Computed properties of Au4AgSb (C2/m)

Au4AgSb was modelled from Au4AgIn (C2/m) by replacing In by Sn, then replacing Sn by Sb.

How was it computed?
Structure relaxed by r2SCAN in the program VASP. Relaxed separately: PBEsol (VASP) and the machine-learned potential PET-MAD-S 1.6.

Computing times, on virtual CPUs of a shared Intel Xeon server
Method | k-points | One run
r2SCAN (VASP) | 9×9×8 | 4.8 min on 2 CPUs
PBEsol (VASP) | 9×9×8 | 3 min on 1 CPU
PET-MAD-S 1.6 | n/a | under 1 s on 1 CPU
One run is the wall time to compute the 6-atom cell from scratch, at fixed geometry with those k-points, plus any analysis of its bands, orbitals and charges, which differs between methods.

The density of states is a broadened average over interpolated bands, and can be 20% or more from the value at the Fermi level itself.

Where are the atoms?
data_Au4AgSb
_symmetry_space_group_name_H-M 'C2/m'
_symmetry_Int_Tables_number 12
_cell_length_a 4.939
_cell_length_b 9.736
_cell_length_c 4.881
_cell_angle_alpha 90
_cell_angle_beta 105.39
_cell_angle_gamma 90
loop_
_atom_site_label
_atom_site_fract_x
_atom_site_fract_y
_atom_site_fract_z
Ag1 0 0 0
Sb1 0 0.5 0.5
Au1 0 0.3256 0
Au2 0 0.1648 0.5

What is known of its stability?
At 0 K, PET-MAD-S 1.6 finds no imaginary vibration in a supercell of 48 atoms. In r2SCAN it is unstable against its elements.

What does the calculation predict?
Method | Formation energy (eV/atom) | Volume per atom (Å³) | Bulk modulus (GPa) | Density of states at E_F (states/eV per atom)
r2SCAN | 0.041 | 18.86 | n/a | 0.30
PBEsol | 0.010 | 18.12 | n/a | 0.34
PET-MAD-S 1.6 | 0.063 | 19.03 | 107 | n/a

It has no band gap in r2SCAN.